Relaxed structures: SnSi5C2

In SnSi5C2, a fraction x of the Si atoms was replaced by Ge. Every composition used one cell of 8 atoms with 5 of these sites, and the atoms and the lattice relaxed.

SnSi3Ge2C2 (Pm), unstable to distortion according to a learned potential, relaxed in r2SCAN (VASP):
{"group": "Pm", "cell": {"a": 5.421, "b": 2.694, "c": 8.632, "beta": 92.27}, "sites": [["C", "1a", 0.5541, 0, 0.99], ["C", "1b", 0.7034, 0.5, 0.0035], ["Ge", "1a", 0.3336, 0, 0.194], ["Ge", "1b", 0.9349, 0.5, 0.8149], ["Si", "1a", 0.3346, 0, 0.8062], ["Si", "1a", 0.36, 0, 0.5178], ["Si", "1b", 0.9288, 0.5, 0.1818], ["Sn", "1b", 0.8506, 0.5, 0.4917]]}

SnSi3Ge2C2 (Pm), unstable to distortion according to a learned potential, relaxed in PBEsol (VASP):
{"group": "Pm", "cell": {"a": 5.437, "b": 2.67, "c": 8.574, "beta": 94.68}, "sites": [["C", "1a", 0.5601, 0, 0.9883], ["C", "1b", 0.7033, 0.5, 0.0066], ["Ge", "1a", 0.3458, 0, 0.1945], ["Ge", "1b", 0.93, 0.5, 0.818], ["Si", "1a", 0.3343, 0, 0.801], ["Si", "1a", 0.3502, 0, 0.5119], ["Si", "1b", 0.9376, 0.5, 0.1874], ["Sn", "1b", 0.8387, 0.5, 0.4925]]}

SnSi2Ge3C2 (Pmm2), unstable to distortion according to a learned potential, relaxed in r2SCAN (VASP):
{"group": "Pmm2", "cell": {"a": 2.72, "b": 8.722, "c": 5.438}, "sites": [["C", "1a", 0, 0, 0.5427], ["C", "1c", 0.5, 0, 0.6943], ["Ge", "1b", 0, 0.5, 0.3648], ["Ge", "2h", 0.5, 0.183, 0.9338], ["Si", "2g", 0, 0.1872, 0.3353], ["Sn", "1d", 0.5, 0.5, 0.86]]}

SnSi2Ge3C2 (Pmm2), unstable to distortion according to a learned potential, relaxed in PBEsol (VASP):
{"group": "Pmm2", "cell": {"a": 2.701, "b": 8.685, "c": 5.413}, "sites": [["C", "1a", 0, 0, 0.547], ["C", "1c", 0.5, 0, 0.6945], ["Ge", "1b", 0, 0.5, 0.3554], ["Ge", "2h", 0.5, 0.1837, 0.9341], ["Si", "2g", 0, 0.1899, 0.3426], ["Sn", "1d", 0.5, 0.5, 0.8498]]}

SnSiGe4C2 (Pm), unstable to distortion according to a learned potential, relaxed in PBEsol (VASP):
{"group": "Pm", "cell": {"a": 5.51, "b": 2.715, "c": 8.786, "beta": 94.17}, "sites": [["C", "1a", 0.5529, 0, 0.986], ["C", "1b", 0.6938, 0.5, 0.9941], ["Ge", "1a", 0.3603, 0, 0.526], ["Ge", "1a", 0.364, 0, 0.1932], ["Ge", "1b", 0.9183, 0.5, 0.8137], ["Ge", "1b", 0.941, 0.5, 0.1813], ["Si", "1a", 0.3146, 0, 0.8133], ["Sn", "1b", 0.8552, 0.5, 0.4924]]}

SnGe5C2 (Pmm2), unstable to distortion according to a learned potential, relaxed in PBEsol (VASP):
{"group": "Pmm2", "cell": {"a": 2.723, "b": 8.859, "c": 5.564}, "sites": [["C", "1a", 0, 0, 0.5604], ["C", "1c", 0.5, 0, 0.6971], ["Ge", "1b", 0, 0.5, 0.358], ["Ge", "2g", 0, 0.1926, 0.3417], ["Ge", "2h", 0.5, 0.1845, 0.9255], ["Sn", "1d", 0.5, 0.5, 0.85]]}
